Relaxed structures: Ga4Al2N5P

One point defect at a time was put into Ga4Al2N5P: N vacancy (site 3 of 5); N vacancy (site 4 of 5); Ga vacancy (site 3 of 4). The perfect cell has 36 atoms. Its lattice was held, and the atoms relaxed.

Ga4Al2N5P (Cm), relaxed in SG4 (VASP):
{"group": "Cm", "cell": {"a": 12.104, "b": 3.259, "c": 7.757, "beta": 105.1}, "sites": [["Al", "2a", 0.0549, 0.5, 0.1122], ["Al", "2a", 0.4731, 0.5, 0.4045], ["Ga", "2a", 0.1052, 0.5, 0.7296], ["Ga", "2a", 0.2133, 0, 0.4639], ["Ga", "2a", 0.269, 0, 0.0225], ["Ga", "2a", 0.3883, 0.5, 0.7726], ["N", "2a", 0.0164, 0, 0.6552], ["N", "2a", 0.0736, 0, 0.2564], ["N", "2a", 0.1719, 0.5, 0.981], ["N", "2a", 0.2296, 0.5, 0.6113], ["N", "2a", 0.4069, 0, 0.9241], ["P", "2a", 0.3478, 0, 0.3167]]}

Ga4Al2N5P (Cm), relaxed in r2SCAN+D4 (our DFT code):
{"group": "Cm", "cell": {"a": 12.095, "b": 3.259, "c": 7.742, "beta": 105.1}, "sites": [["Al", "2a", 0.0552, 0.5, 0.1119], ["Al", "2a", 0.472, 0.5, 0.4038], ["Ga", "2a", 0.1054, 0.5, 0.7294], ["Ga", "2a", 0.2133, 0, 0.4634], ["Ga", "2a", 0.2693, 0, 0.0238], ["Ga", "2a", 0.3884, 0.5, 0.7727], ["N", "2a", 0.0166, 0, 0.6545], ["N", "2a", 0.073, 0, 0.2567], ["N", "2a", 0.172, 0.5, 0.9809], ["N", "2a", 0.2298, 0.5, 0.6111], ["N", "2a", 0.407, 0, 0.9241], ["P", "2a", 0.3481, 0, 0.3176]]}

A neutral N vacancy (site 3 of 5) in Ga4Al2N5P (Cm), 36-atom cell, spin-polarized, relaxed in r2SCAN (our DFT code):
35
Lattice="-2.0377 0 7.4933 -6.0673 -4.904 -0.0128 6.0673 -4.904 0.0128" pbc="T T T"
Ga 3.194 -6.539 0.199
Ga -2.843 -4.908 0.185
Ga 3.224 -3.266 0.198
Al 0.396 -8.251 0.739
Al 0.396 -4.826 0.739
Al 0.447 -1.635 0.822
N -5.708 -4.922 1.911
N 0.359 -3.251 1.923
P -2.391 -8.101 2.378
P -2.391 -4.976 2.378
P -2.624 -1.635 2.405
Al 4.875 -4.933 3.024
Al -1.192 -3.24 3.011
Al -0.954 -6.539 3.119
Ga -4.38 -4.914 3.45
Ga 1.483 -6.539 3.528
Ga 1.687 -3.259 3.463
N -4.511 -6.539 4.558
N 1.563 -4.855 4.615
N -4.505 -3.318 4.603
N -7.202 -4.918 4.88
N -1.134 -3.255 4.893
N -1.152 -6.539 5.005
Ga -0.2 -8.196 5.472
Ga -0.2 -4.881 5.472
Ga -0.188 -1.635 5.454
Ga -2.935 -6.539 5.802
Ga 3.135 -4.92 5.783
Ga -2.932 -3.253 5.77
N -3.042 -8.202 6.893
N -3.042 -4.876 6.893
N -3.029 -1.635 6.933
N -5.975 -6.539 7.334
N 0.082 -4.878 7.367
N -5.986 -3.296 7.355

A neutral N vacancy (site 3 of 5) in Ga4Al2N5P (Cm), 36-atom cell, spin-polarized, relaxed in PBEsol (our DFT code):
35
Lattice="-2.0401 0 7.5032 -6.0645 -4.8987 -0.01 6.0645 -4.8987 0.01" pbc="T T T"
Ga 3.193 -6.532 0.19
Ga -2.846 -4.9 0.18
Ga 3.219 -3.264 0.19
Al 0.391 -8.228 0.757
Al 0.391 -4.835 0.757
Al 0.444 -1.633 0.827
N -5.7 -4.915 1.919
N 0.364 -3.25 1.929
P -2.392 -8.088 2.375
P -2.392 -4.975 2.375
P -2.623 -1.633 2.401
Al 4.875 -4.927 3.029
Al -1.189 -3.238 3.019
Al -0.929 -6.532 3.093
Ga 1.502 -6.532 3.544
Ga -4.378 -4.91 3.457
Ga 1.686 -3.254 3.467
N -4.513 -6.532 4.567
N 1.555 -4.85 4.622
N -4.509 -3.315 4.612
N -7.207 -4.913 4.896
N -1.142 -3.252 4.906
N -1.153 -6.532 4.991
Ga -0.21 -8.184 5.478
Ga -0.21 -4.879 5.478
Ga -0.192 -1.633 5.463
Ga -2.935 -6.532 5.804
Ga 3.131 -4.912 5.793
Ga -2.933 -3.252 5.783
N -3.045 -8.186 6.905
N -3.045 -4.877 6.905
N -3.033 -1.633 6.944
N -5.977 -6.532 7.346
N 0.075 -4.879 7.376
N -5.989 -3.286 7.366

A neutral N vacancy (site 3 of 5) in Ga4Al2N5P (Cm), 36-atom cell, spin-polarized, relaxed in r2SCAN+D4 (our DFT code):
35
Lattice="-2.0317 0 7.4704 -6.0473 -4.8878 -0.0121 6.0473 -4.8878 0.0121" pbc="T T T"
Ga 3.185 -6.517 0.196
Ga -2.835 -4.891 0.183
Ga 3.212 -3.256 0.195
Al 0.393 -8.216 0.742
Al 0.393 -4.818 0.742
Al 0.445 -1.629 0.82
N -5.687 -4.904 1.906
N 0.36 -3.242 1.918
P -2.383 -8.073 2.369
P -2.383 -4.961 2.369
P -2.615 -1.629 2.396
Al 4.86 -4.917 3.014
Al -1.187 -3.229 3.002
Al -0.944 -6.517 3.101
Ga -4.366 -4.897 3.44
Ga 1.482 -6.517 3.518
Ga 1.681 -3.249 3.452
N -4.498 -6.517 4.544
N 1.557 -4.84 4.602
N -4.49 -3.307 4.59
N -7.179 -4.902 4.867
N -1.132 -3.245 4.879
N -1.149 -6.517 4.984
Ga -0.189 -1.629 5.438
Ga -0.203 -8.168 5.455
Ga -0.203 -4.866 5.455
Ga -2.927 -6.517 5.782
Ga 3.125 -4.903 5.766
Ga -2.922 -3.243 5.754
N -3.033 -8.173 6.872
N -3.033 -4.861 6.872
N -3.019 -1.629 6.913
N -5.956 -6.517 7.313
N 0.079 -4.864 7.346
N -5.968 -3.282 7.334

A neutral N vacancy (site 4 of 5) in Ga4Al2N5P (Cm), 36-atom cell, relaxed in r2SCAN (our DFT code):
35
Lattice="-2.0377 0 7.4933 -6.0673 -4.904 -0.0128 6.0673 -4.904 0.0128" pbc="T T T"
Ga 3.208 -6.539 0.039
Ga -2.834 -4.868 0.174
Ga 3.234 -3.305 0.187
Al 0.429 -8.181 0.828
Al 0.429 -4.896 0.828
Al 0.71 -1.635 1.051
N 0.35 -6.539 1.906
N -5.684 -4.907 1.938
N 0.383 -3.267 1.951
P -2.47 -1.635 2.253
P -2.489 -8.179 2.387
P -2.489 -4.898 2.387
Al -1.16 -6.539 3.022
Al 4.898 -4.927 3.037
Al -1.17 -3.246 3.024
Ga 1.669 -6.539 3.424
Ga -4.409 -4.89 3.515
Ga 1.659 -3.283 3.527
N -4.546 -3.25 4.548
N -4.528 -6.539 4.595
N 1.521 -4.923 4.561
N -1.157 -6.539 4.903
N -7.219 -4.929 4.889
N -1.152 -3.245 4.902
Ga -0.237 -8.181 5.445
Ga -0.237 -4.896 5.445
Ga -0.22 -1.635 5.485
Ga -2.937 -6.539 5.802
Ga 3.094 -4.972 5.829
Ga -2.973 -3.201 5.817
N -3.025 -8.194 6.927
N -3.025 -4.884 6.927
N 0.046 -4.877 7.332
N -6.021 -3.296 7.32
N -5.937 -6.539 7.355

A neutral N vacancy (site 4 of 5) in Ga4Al2N5P (Cm), 36-atom cell, relaxed in PBEsol (our DFT code):
35
Lattice="-2.0401 0 7.5032 -6.0645 -4.8987 -0.01 6.0645 -4.8987 0.01" pbc="T T T"
Ga 3.224 -6.532 0.023
Ga -2.832 -4.862 0.174
Ga 3.233 -3.302 0.184
Al 0.43 -8.171 0.83
Al 0.43 -4.892 0.83
Al 0.704 -1.633 1.051
N 0.356 -6.532 1.907
N -5.677 -4.896 1.943
N 0.388 -3.268 1.953
P -2.468 -1.633 2.244
P -2.492 -8.171 2.389
P -2.492 -4.892 2.389
Al -1.155 -6.532 3.03
Al 4.899 -4.923 3.045
Al -1.165 -3.241 3.035
Ga 1.672 -6.532 3.425
Ga -4.409 -4.886 3.521
Ga 1.655 -3.278 3.531
N -4.533 -6.532 4.603
N 1.514 -4.92 4.565
N -4.55 -3.245 4.555
N -1.167 -6.532 4.915
N -7.23 -4.926 4.908
N -1.166 -3.239 4.918
Ga -0.243 -8.173 5.451
Ga -0.243 -4.89 5.451
Ga -0.225 -1.633 5.494
Ga -2.942 -6.532 5.81
Ga 3.083 -4.964 5.834
Ga -2.981 -3.2 5.824
N -3.027 -8.186 6.937
N -3.027 -4.877 6.937
N 0.051 -4.876 7.339
N -6.013 -3.288 7.329
N -5.934 -6.532 7.367

A neutral N vacancy (site 4 of 5) in Ga4Al2N5P (Cm), 36-atom cell, relaxed in SG4 (VASP):
35
Lattice="-2.0347 0 7.4859 -6.0522 -4.8886 -0.011 6.0522 -4.8886 0.011" pbc="T T T"
Ga 3.208 -6.518 0.02
Ga -2.826 -4.853 0.171
Ga 3.226 -3.295 0.182
Al 0.426 -8.156 0.831
Al 0.426 -4.88 0.831
Al 0.691 -1.63 1.038
N 0.359 -6.518 1.9
N -5.663 -4.885 1.936
N 0.389 -3.262 1.947
P -2.462 -1.63 2.234
P -2.486 -8.152 2.382
P -2.486 -4.884 2.382
Al -1.146 -6.518 3.024
Al 4.893 -4.913 3.039
Al -1.159 -3.235 3.028
Ga 1.671 -6.518 3.419
Ga -4.4 -4.877 3.513
Ga 1.652 -3.271 3.524
N -4.538 -3.237 4.547
N -4.524 -6.518 4.594
N 1.514 -4.91 4.558
N -1.163 -6.518 4.905
N -7.216 -4.916 4.896
N -1.163 -3.232 4.908
Ga -0.243 -8.156 5.439
Ga -0.243 -4.88 5.439
Ga -0.224 -1.63 5.483
Ga -2.934 -6.518 5.795
Ga 3.081 -4.958 5.822
Ga -2.971 -3.19 5.811
N -3.018 -8.171 6.921
N -3.018 -4.865 6.921
N -5.919 -6.518 7.349
N 0.048 -4.864 7.325
N -6.004 -3.284 7.314

A neutral N vacancy (site 4 of 5) in Ga4Al2N5P (Cm), 36-atom cell, relaxed in r2SCAN+D4 (our DFT code):
35
Lattice="-2.0317 0 7.4704 -6.0473 -4.8878 -0.0121 6.0473 -4.8878 0.0121" pbc="T T T"
Ga 3.2 -6.517 0.032
Ga -2.824 -4.853 0.173
Ga 3.223 -3.294 0.185
Al 0.428 -8.154 0.826
Al 0.428 -4.88 0.826
Al 0.702 -1.629 1.043
N 0.351 -6.517 1.9
N -5.664 -4.889 1.932
N 0.383 -3.257 1.944
P -2.462 -1.629 2.24
P -2.482 -8.152 2.379
P -2.482 -4.882 2.379
Al -1.154 -6.517 3.014
Al 4.882 -4.911 3.028
Al -1.165 -3.235 3.016
Ga 1.666 -6.517 3.412
Ga -4.395 -4.874 3.505
Ga 1.653 -3.273 3.517
N 1.516 -4.909 4.549
N -4.531 -3.238 4.537
N -4.515 -6.517 4.582
N -1.156 -6.517 4.889
N -7.2 -4.913 4.876
N -1.153 -3.233 4.888
Ga -0.239 -8.155 5.427
Ga -0.239 -4.879 5.427
Ga -0.221 -1.629 5.469
Ga -2.928 -6.517 5.784
Ga 3.083 -4.96 5.817
Ga -2.965 -3.187 5.804
N -3.015 -8.167 6.906
N -3.015 -4.867 6.906
N -5.917 -6.517 7.333
N 0.047 -4.861 7.31
N -6.001 -3.285 7.298

A neutral Ga vacancy (site 3 of 4) in Ga4Al2N5P (Cm), 36-atom cell, spin-polarized, relaxed in r2SCAN (our DFT code):
35
Lattice="-2.0377 0 7.4933 -6.0673 -4.904 -0.0128 6.0673 -4.904 0.0128" pbc="T T T"
Ga -2.864 -4.877 0.168
Ga 3.203 -3.296 0.18
Al 0.414 -8.205 0.846
Al 0.414 -4.872 0.846
Al 0.55 -1.635 0.891
P 3.451 -6.539 1.773
N 0.308 -6.539 1.936
N -5.719 -4.934 1.979
N 0.349 -3.239 1.991
P -2.513 -8.244 2.394
P -2.513 -4.833 2.394
Al 4.883 -5.069 3.035
Al -1.185 -3.104 3.022
Al -1.147 -6.539 3.078
Ga 1.717 -6.539 3.372
Ga -4.456 -4.891 3.518
Ga 1.611 -3.282 3.531
N -4.511 -6.539 4.602
N 1.587 -4.952 4.58
N -4.48 -3.221 4.567
N -1.143 -6.539 4.933
N -7.195 -4.929 4.86
N -1.128 -3.244 4.873
Ga -0.168 -8.138 5.519
Ga -0.168 -4.939 5.519
Ga -0.208 -1.635 5.526
Ga -2.934 -6.539 5.837
Ga 3.157 -4.904 5.838
Ga -2.91 -3.27 5.825
N -3.046 -8.184 6.943
N -3.046 -4.893 6.943
N -2.688 -1.635 6.891
N -5.904 -6.539 7.387
N -0.055 -4.708 7.364
N -6.122 -3.465 7.351

A neutral Ga vacancy (site 3 of 4) in Ga4Al2N5P (Cm), 36-atom cell, spin-polarized, relaxed in PBEsol (our DFT code):
35
Lattice="-2.0401 0 7.5032 -6.0645 -4.8987 -0.01 6.0645 -4.8987 0.01" pbc="T T T"
Ga -2.842 -4.881 0.171
Ga 3.223 -3.283 0.181
Al 0.408 -8.196 0.856
Al 0.408 -4.867 0.856
Al 0.531 -1.633 0.858
P 3.375 -6.532 1.642
N 0.296 -6.532 1.935
N -5.717 -4.931 1.974
N 0.348 -3.233 1.984
P -2.521 -8.249 2.401
P -2.521 -4.814 2.401
Al 4.875 -5.08 3.028
Al -1.19 -3.085 3.018
Al -1.154 -6.532 3.09
Ga 1.713 -6.532 3.368
Ga -4.466 -4.887 3.528
Ga 1.598 -3.277 3.538
N -4.511 -6.532 4.612
N 1.588 -4.95 4.582
N -4.477 -3.214 4.572
N -7.185 -4.916 4.873
N -1.121 -3.248 4.883
N -1.143 -6.532 4.95
Ga -0.159 -8.124 5.533
Ga -0.159 -4.939 5.533
Ga -0.219 -1.633 5.54
Ga -2.933 -6.532 5.842
Ga 3.151 -4.933 5.866
Ga -2.914 -3.232 5.856
N -3.033 -8.177 6.95
N -3.033 -4.886 6.95
N -2.74 -1.633 6.927
N -5.888 -6.532 7.399
N -0.012 -4.75 7.407
N -6.077 -3.415 7.397

A neutral Ga vacancy (site 3 of 4) in Ga4Al2N5P (Cm), 36-atom cell, spin-polarized, relaxed in r2SCAN+D4 (our DFT code):
35
Lattice="-2.0317 0 7.4704 -6.0473 -4.8878 -0.0121 6.0473 -4.8878 0.0121" pbc="T T T"
Ga -2.852 -4.861 0.168
Ga 3.195 -3.286 0.18
Al 0.414 -8.177 0.843
Al 0.414 -4.857 0.843
Al 0.546 -1.629 0.886
P 3.431 -6.517 1.731
N 0.305 -6.517 1.928
N -5.7 -4.917 1.972
N 0.347 -3.229 1.984
P -2.506 -8.222 2.388
P -2.506 -4.813 2.388
Al 4.865 -5.059 3.024
Al -1.182 -3.088 3.012
Al -1.145 -6.517 3.068
Ga 1.712 -6.517 3.355
Ga -4.443 -4.875 3.509
Ga 1.604 -3.272 3.521
N -4.496 -6.517 4.589
N 1.582 -4.939 4.563
N -4.465 -3.208 4.551
N -7.172 -4.913 4.848
N -1.141 -6.517 4.918
N -1.125 -3.234 4.86
Ga -0.167 -8.109 5.504
Ga -0.167 -4.925 5.504
Ga -0.208 -1.629 5.512
Ga -2.923 -6.517 5.819
Ga 3.143 -4.893 5.825
Ga -2.905 -3.254 5.813
N -3.033 -8.157 6.922
N -3.033 -4.877 6.922
N -2.695 -1.629 6.881
N -0.044 -4.707 7.348
N -6.091 -3.439 7.336
N -5.884 -6.517 7.367
